Relaxed structures: Sc2InN3

Films of Sc2InN3 with (10-10) faces were cut to different thicknesses. Each has the bulk's composition, and bare surfaces. Indices refer to the conventional cell of the ordered crystal (P-3m1). On the cubic axes of the simpler crystal in which Sc and In aren't told apart, (10-10) is of the type {211}. The in-plane lattice was held at the bulk's, and all atoms relaxed.

Sc2InN3 (P-3m1), relaxed in r2SCAN:
{"group": "P-3m1", "cell": {"a": 3.232, "c": 7.82}, "sites": [["In", "1a", 0, 0, 0], ["N", "1b", 0, 0, 0.5], ["N", "2d", "1/3", "2/3", 0.175], ["Sc", "2d", "1/3", "2/3", 0.6657]]}

The (10-10) surface of Sc2InN3 (P-3m1), 5.6 Å film, relaxed in r2SCAN:
12
Lattice="3.2323 0 0 0 7.8208 0 0 0 17.6449" pbc="T T F"
Sc 0 4.544 6.585
N 0 1.22 6.885
In 1.616 7.779 7.127
N 1.616 3.76 7.496
N 0 6.183 7.751
Sc 0 2.419 8.537
Sc 1.616 5.402 9.108
N 1.616 1.638 9.894
N 0 4.061 10.149
In 0 0.042 10.518
N 1.616 6.601 10.76
Sc 1.616 3.277 11.06

The (10-10) surface of Sc2InN3 (P-3m1), 8.4 Å film, relaxed in r2SCAN:
18
Lattice="3.2323 0 0 0 7.8208 0 0 0 20.4318" pbc="T T F"
N 0 1.147 6.59
Sc 0 5.06 6.785
In 1.616 0.048 7.286
N 1.616 4.004 7.41
Sc 0 2.428 8.172
N 0 6.365 8.297
N 1.616 1.343 9.305
Sc 1.616 5.163 9.394
In 0 0 10.216
N 0 3.91 10.216
Sc 1.616 2.658 11.037
N 1.616 6.478 11.127
N 0 1.456 12.134
Sc 0 5.393 12.26
N 1.616 3.817 13.022
In 1.616 7.773 13.146
Sc 0 2.761 13.646
N 0 6.673 13.842

The (10-10) surface of Sc2InN3 (P-3m1), 11.1 Å film, relaxed in r2SCAN:
24
Lattice="3.2323 0 0 0 7.8208 0 0 0 23.2187" pbc="T T F"
N 0 1.144 6.57
Sc 0 5.038 6.772
In 1.616 0.044 7.258
N 1.616 3.996 7.414
Sc 0 2.405 8.179
N 0 6.348 8.279
N 1.616 1.35 9.281
Sc 1.616 5.15 9.372
N 0 3.913 10.247
In 0 7.807 10.186
Sc 1.616 2.617 11.095
N 1.616 6.47 11.125
N 0 1.351 12.094
Sc 0 5.204 12.123
In 1.616 0.014 13.033
N 1.616 3.908 12.971
Sc 0 2.671 13.846
N 0 6.471 13.938
N 1.616 1.473 14.94
Sc 1.616 5.416 15.04
N 0 3.825 15.805
In 0 7.776 15.96
Sc 1.616 2.782 16.447
N 1.616 6.677 16.648
